Relaxed structures from a DFT study of Ge on Cu's site in Cu2O (Pn-3m)

They can include metastable forms and reference structures, such as a clean host or a free molecule. Learned potentials proposed many of the starting structures, and made any amorphous part.

A periodic cell (36 Cu and 18 O atoms), relaxed in DD-RSH-CAM:
54
Lattice="0 -4.2466 -8.4931 -8.4931 0 4.2466 -4.2466 8.4931 0" pbc="T T T"
O -3.166 1.039 -7.427
Cu -4.237 -2.135 -6.376
Cu -2.116 -0.02 -6.352
Cu -4.232 2.104 -6.375
Cu -6.358 4.237 -6.378
O -5.304 -1.08 -5.315
O -1.063 -1.077 -5.279
O -9.569 3.175 -5.321
O -5.294 3.176 -5.321
Cu -4.25 -0.002 -4.259
Cu -6.359 2.122 -4.256
Cu -2.128 2.125 -4.254
Cu -8.509 4.234 -4.253
Cu -4.241 4.243 -4.252
Cu -6.372 -2.131 -4.248
Cu -2.138 -2.137 -4.229
Cu -8.491 0.007 -4.244
Cu -10.615 2.11 -4.249
O -7.439 -3.182 -3.181
O -7.425 1.07 -3.187
O -3.195 1.067 -3.193
O -7.456 5.295 -3.179
Cu -8.496 -2.129 -2.107
Cu -6.372 0.004 -2.124
Cu -2.135 0.006 -2.127
Cu -8.49 2.127 -2.126
Cu -4.255 2.129 -2.135
Cu -10.621 4.247 -2.124
Cu -6.382 4.244 -2.122
Cu -8.511 6.364 -2.12
Cu -4.259 6.376 -2.121
O -5.317 -1.059 -1.06
O -9.556 3.185 -1.066
O -5.309 3.189 -1.068
O -5.322 7.436 -1.062
Cu -8.499 0.001 0.019
Cu -4.245 -0.002 -0.003
Cu -0.007 0.001 0.001
Cu -6.369 2.129 -0.002
Cu -2.118 2.127 0
Cu -8.494 4.24 0.006
Cu -4.236 4.237 -0.002
Cu -10.626 6.375 0.003
Cu -6.375 6.369 0.003
O -7.434 1.077 1.066
O -3.172 1.053 1.055
O -11.689 5.315 1.066
O -7.428 5.301 1.068
Cu -6.38 0.003 2.12
Cu -8.497 2.138 2.126
Cu -6.365 4.234 2.122
Cu -10.623 4.258 2.125
Cu -8.498 6.36 2.122
O -9.559 3.197 3.186

A periodic cell (35 Cu, 1 Ge and 18 O atoms, net moment 1 μB), relaxed in HSE06:
54
Lattice="0 -4.2466 -8.4931 -8.4931 0 4.2466 -4.2466 8.4931 0" pbc="T T T"
O -3.234 1.137 -7.37
Cu -5.888 4.249 -6.856
Cu -4.258 -2.108 -6.324
Cu -2.169 0.048 -6.335
Cu -4.31 2.204 -6.32
O -5.293 -0.96 -5.346
O -1.12 -1.043 -5.291
O -9.567 3.198 -5.265
O -5.409 3.238 -5.26
Cu -2.163 -2.119 -4.228
Cu -6.258 -1.983 -4.18
Cu -8.548 -0.006 -4.21
Cu -4.26 0.077 -4.237
Cu -2.168 2.141 -4.208
Cu -10.676 2.19 -4.197
Cu -6.449 2.152 -4.224
Cu -4.272 4.232 -4.229
Cu -8.506 4.255 -4.213
O -7.479 1.06 -3.168
O -7.453 5.312 -3.156
O -7.274 -3.009 -3.066
O -3.231 1.111 -3.129
Cu -2.203 -0.076 -2.187
Cu -4.274 6.232 -2.245
Cu -4.253 -2.093 -2.099
Cu -6.395 0.036 -2.094
Cu -8.521 2.114 -2.089
Cu -4.288 2.158 -2.057
Cu -6.384 4.248 -2.097
Cu -8.436 -2.033 -2.039
Cu -10.532 4.339 -2.042
O -5.401 7.26 -1.242
O -5.313 -1.012 -1.047
O -9.57 3.163 -1.017
O -5.331 3.222 -0.993
Cu -6.465 6.32 -0.084
Cu -8.525 0.012 0.002
Cu -6.408 2.15 0.04
Cu -8.518 4.238 0.034
Cu -10.585 6.377 0.002
Cu -4.292 0.02 0.07
Cu -2.175 2.068 0.09
Cu -4.251 4.281 0.057
O -11.589 5.231 1.025
O -7.477 1.074 1.074
O -7.493 5.343 1.08
O -3.238 1.019 1.171
Cu -6.401 4.31 2.12
Cu -6.471 0.011 2.222
Cu -8.531 2.07 2.203
Cu -10.601 4.188 2.164
Cu -8.536 6.386 2.159
O -9.592 3.122 3.268
Ge -8.433 -0.005 4.2

A periodic cell (35 Cu, 1 Ge and 18 O atoms, net moment 1 μB), relaxed in DD-RSH-CAM:
54
Lattice="0 -4.2466 -8.4931 -8.4931 0 4.2466 -4.2466 8.4931 0" pbc="T T T"
O -3.165 0.994 -7.424
Cu -4.206 2.188 -6.484
Cu -4.177 -2.161 -6.396
Cu -2.112 -0.05 -6.371
Cu -6.354 -0.013 -6.351
Cu -6.277 4.226 -6.41
O -5.241 -1.085 -5.37
O -1.085 -1.075 -5.264
O -9.549 3.22 -5.289
O -5.253 3.171 -5.327
Cu -4.245 0.019 -4.297
Cu -6.324 2.126 -4.265
Ge -12.697 4.24 -4.257
Cu -2.125 -2.172 -4.228
Cu -6.24 -2.04 -4.167
Cu -8.462 0.018 -4.236
Cu -10.671 2.17 -4.227
Cu -8.446 4.231 -4.232
Cu -4.195 4.221 -4.25
O -7.379 1.072 -3.197
O -3.22 1.085 -3.213
O -7.415 5.274 -3.143
O -7.233 -3.027 -2.997
Cu -2.228 -0.075 -2.201
Cu -4.314 6.262 -2.184
Cu -6.34 0.01 -2.115
Cu -8.436 2.094 -2.116
Cu -4.249 2.116 -2.118
Cu -6.348 4.199 -2.107
Cu -8.477 6.356 -2.096
Cu -8.398 -2.054 -2.004
Cu -10.477 4.297 -2.01
O -5.473 7.261 -1.199
O -5.295 -1.057 -1.046
O -9.481 3.114 -1.026
O -5.301 3.138 -1.031
Cu -8.494 -0.022 0.026
Cu -4.233 -0.014 0.016
Cu -1.977 2.013 0.003
Cu -10.602 2.114 0.013
Cu -6.345 2.065 0.031
Cu -4.2 4.178 0.002
Cu -6.471 6.269 -0.038
Cu -10.582 6.373 0.026
Cu -8.489 4.193 0.072
O -3.119 1.017 1.046
O -7.43 1.031 1.096
O -11.631 5.284 1.063
O -7.466 5.279 1.137
Cu -10.593 4.239 2.147
Cu -6.458 -0.011 2.233
Cu -8.485 2.054 2.212
Cu -8.506 6.381 2.163
O -9.527 3.205 3.209

A periodic cell (35 Cu, 1 Ge and 18 O atoms, charge +1), relaxed in DD-RSH-CAM:
54
Lattice="0 -4.2466 -8.4931 -8.4931 0 4.2466 -4.2466 8.4931 0" pbc="T T T"
O -3.167 1.091 -7.434
Cu -4.225 -2.125 -6.377
Cu -2.117 0.009 -6.378
Cu -6.388 4.259 -6.367
Cu -6.372 -0.039 -6.327
Cu -4.248 2.102 -6.345
O -5.305 -1.112 -5.278
O -1.071 -1.071 -5.317
O -9.579 3.243 -5.331
O -5.322 3.188 -5.324
Cu -8.496 0.023 -4.267
Cu -10.6 2.143 -4.262
Cu -6.368 2.121 -4.254
Cu -4.273 4.253 -4.254
Cu -2.135 -2.112 -4.235
Cu -4.237 -0.025 -4.247
Cu -2.109 2.09 -4.237
Cu -8.498 4.267 -4.241
Cu -6.315 -2.133 -4.097
O -7.534 -3.342 -3.2
O -7.419 1.049 -3.193
O -3.158 1.012 -3.176
O -7.439 5.322 -3.163
Cu -4.207 2.12 -2.154
Cu -8.526 -2.188 -2.107
Cu -2.187 -0.12 -2.08
Cu -6.366 -0.019 -2.134
Cu -8.479 2.115 -2.132
Cu -10.661 4.155 -2.107
Cu -6.352 4.268 -2.127
Cu -8.499 6.361 -2.098
Cu -4.295 6.357 -2.049
O -9.541 3.159 -1.051
O -5.238 3.225 -1.111
O -5.314 -1.071 -1.049
O -5.265 7.456 -0.866
Cu -8.479 0.019 -0.064
Cu -6.313 2.149 -0.092
Cu -4.236 0.006 -0.007
Cu -2.109 2.169 -0.04
Cu -8.5 4.244 0.004
Cu -4.218 4.27 -0.001
Cu -10.647 6.374 -0.002
Cu -6.368 6.351 0.133
O -7.399 1.109 0.944
O -3.151 1.088 1.024
O -7.463 5.267 1.125
O -11.744 5.351 1.055
Cu -8.491 2.332 1.886
Cu -6.333 0.035 2.016
Cu -10.659 4.307 2.109
Cu -8.518 6.382 2.144
O -9.563 3.248 3.134
Ge -8.401 0.45 3.69
